BaAl2Se4 (Ama2)

BaAl2Se4 was built from BaAl2O4 (Ama2) by replacing O by Se.

How was it computed?
The geometry is from r2SCAN (our DFT code, 500 eV cutoff) under symmetry constraints. Single-point runs followed with the hybrid HSE06 (VASP). Values from PBEsol (our DFT code) follow a separate relaxation.

Computing times, on virtual CPUs of a shared AMD EPYC server
Method | k-points | One run
r2SCAN (our DFT code) | 2×5×5 | 2.5 min on 1 CPU
PBEsol (our DFT code) | 2×5×5 | 76 s on 1 CPU
r2SCAN+D4 (our DFT code) | 2×5×5 | 76 s on 1 CPU
TASK (GPAW) | 2×5×5 | not given
HSE06 (VASP) | 1×3×3 | not given
revPBE0 (our DFT code) | 1×3×3 | 85 s on 1 CPU
HSE06+BSE (VASP) | 2×4×4 | not given
One run is the wall time to compute the 14-atom cell from scratch, at fixed geometry with those k-points, plus any analysis of its bands, orbitals and charges, which differs between methods. The time of a method with +BSE in its name includes its semilocal bands and screening, but not the run whose gap it borrows.

A machine-learned potential finds that this structure, once disturbed, distorts and gains at least 32 meV per atom.

What does the calculation predict?
Property | r2SCAN | HSE06 | PBEsol
Band gap (eV) | 3.04 | 3.52 | 2.48
Formation energy (eV/atom) | −1.439 | n/a | −1.196
Volume per atom (Å³) | 30.35 | n/a | 29.41
Harmonic-mean electron mass (m_e) | 0.788 | n/a | n/a
Harmonic-mean hole mass (m_e) | 0.66 | n/a | 0.57
Long-wavelength refractive index | 2.18 | n/a | 2.35

In r2SCAN the valence edge is mainly Se p. LDA in the program Quantum ESPRESSO disagrees on the harmonic-mean electron mass, giving 0.233 m_e. TASK in the program GPAW disagrees on the harmonic-mean electron mass, giving 0.575 m_e. Excitons were added by the Bethe-Salpeter equation (HSE06+BSE, in VASP), on r2SCAN bands moved rigidly to the gap of HSE06. The equation's k-mesh and limited bands can put its refractive index 5% off, or 10% near the absorption edge. HSE06's gap is often 1 to 3 eV too narrow in a wide-gap crystal, and about 1 eV in a thin film, which puts the excitons too low by as much, and an index up to 15% too high. In HSE06+BSE, the mean refractive index at 589 nm is 2.51.

What is known of its stability?
At 0 K, r2SCAN finds it unstable, with imaginary vibration at the zone centre (down to 39i cm⁻¹).

Where are the atoms?
data_BaAl2Se4
_symmetry_space_group_name_H-M 'Ama2'
_symmetry_Int_Tables_number 40
_cell_length_a 11.018
_cell_length_b 11.641
_cell_length_c 6.627
_cell_angle_alpha 90
_cell_angle_beta 90
_cell_angle_gamma 90
loop_
_atom_site_label
_atom_site_fract_x
_atom_site_fract_y
_atom_site_fract_z
Se1 0 0 0.6665
Se2 0.25 0.2778 0.1557
Se3 0.5576 0.1689 0.1521
Al1 0.0568 0.3234 0.0088
Ba1 0.25 0.0178 0.9517

Ba has 6 Se at 3.31 to 3.41 Å; Al has 4 Se at 2.37 to 2.40 Å.